Relaxed structures: TiRuAl2

In TiRuAl2, a fraction x of the Ti atoms was replaced by Hf. Every composition used one cell of 12 atoms with 3 of these sites, and the atoms and the lattice relaxed.

TiRuAl2 (I-4m2), relaxed in PBEsol (our DFT code):
{"group": "I-4m2", "cell": {"a": 4.311, "c": 6.095}, "sites": [["Al", "2b", 0, 0, 0.5], ["Al", "2c", 0, 0.5, 0.25], ["Ru", "2d", 0, 0.5, 0.75], ["Ti", "2a", 0, 0, 0]]}

TiRuAl2 (I-4m2), relaxed in LDA (VASP):
{"group": "I-4m2", "cell": {"a": 4.28, "c": 6.05}, "sites": [["Al", "2b", 0, 0, 0.5], ["Al", "2c", 0, 0.5, 0.25], ["Ru", "2d", 0, 0.5, 0.75], ["Ti", "2a", 0, 0, 0]]}

TiRuAl2 (I-4m2), relaxed in r2SCAN (VASP):
{"group": "I-4m2", "cell": {"a": 4.326, "c": 6.117}, "sites": [["Al", "2b", 0, 0, 0.5], ["Al", "2c", 0, 0.5, 0.25], ["Ru", "2d", 0, 0.5, 0.75], ["Ti", "2a", 0, 0, 0]]}

HfTi2Ru3Al6 (Imm2), relaxed in LDA (VASP):
{"group": "Imm2", "cell": {"a": 4.312, "b": 12.932, "c": 6.153}, "sites": [["Al", "2a", 0, 0, 0.5026], ["Al", "2b", 0, 0.5, 0.77], ["Al", "4d", 0, 0.1717, 0.7402], ["Al", "4d", 0, 0.3369, 0.4983], ["Hf", "2a", 0, 0, 0.9997], ["Ru", "2b", 0, 0.5, 0.2365], ["Ru", "4d", 0, 0.17, 0.2565], ["Ti", "4d", 0, 0.3313, 0.0006]]}

Hf2TiRu3Al6 (Imm2), relaxed in LDA (VASP):
{"group": "Imm2", "cell": {"a": 4.35, "b": 13.047, "c": 6.226}, "sites": [["Al", "2a", 0, 0, 0.4965], ["Al", "2b", 0, 0.5, 0.7276], ["Al", "4d", 0, 0.1602, 0.7622], ["Al", "4d", 0, 0.3284, 0.5013], ["Hf", "4d", 0, 0.3356, 0.9993], ["Ru", "2b", 0, 0.5, 0.2649], ["Ru", "4d", 0, 0.1627, 0.2413], ["Ti", "2a", 0, 0, 0.0028]]}

Hf2TiRu3Al6 (Imm2), relaxed in r2SCAN (VASP):
{"group": "Imm2", "cell": {"a": 4.399, "b": 13.194, "c": 6.276}, "sites": [["Al", "2a", 0, 0, 0.497], ["Al", "2b", 0, 0.5, 0.7288], ["Al", "4d", 0, 0.1609, 0.7614], ["Al", "4d", 0, 0.3291, 0.5011], ["Hf", "4d", 0, 0.3355, 0.9993], ["Ru", "2b", 0, 0.5, 0.2643], ["Ru", "4d", 0, 0.1629, 0.2418], ["Ti", "2a", 0, 0, 0.0025]]}

HfRuAl2 (I-4m2), relaxed in PBEsol (our DFT code):
{"group": "I-4m2", "cell": {"a": 4.443, "c": 6.269}, "sites": [["Al", "2a", 0, 0, 0], ["Al", "2d", 0, 0.5, 0.75], ["Hf", "2b", 0, 0, 0.5], ["Ru", "2c", 0, 0.5, 0.25]]}

HfRuAl2 (I-4m2), relaxed in LDA (VASP):
{"group": "I-4m2", "cell": {"a": 4.428, "c": 6.177}, "sites": [["Al", "2a", 0, 0, 0], ["Al", "2d", 0, 0.5, 0.75], ["Hf", "2b", 0, 0, 0.5], ["Ru", "2c", 0, 0.5, 0.25]]}

HfRuAl2 (I-4m2), relaxed in r2SCAN (VASP):
{"group": "I-4m2", "cell": {"a": 4.453, "c": 6.286}, "sites": [["Al", "2a", 0, 0, 0], ["Al", "2d", 0, 0.5, 0.75], ["Hf", "2b", 0, 0, 0.5], ["Ru", "2c", 0, 0.5, 0.25]]}
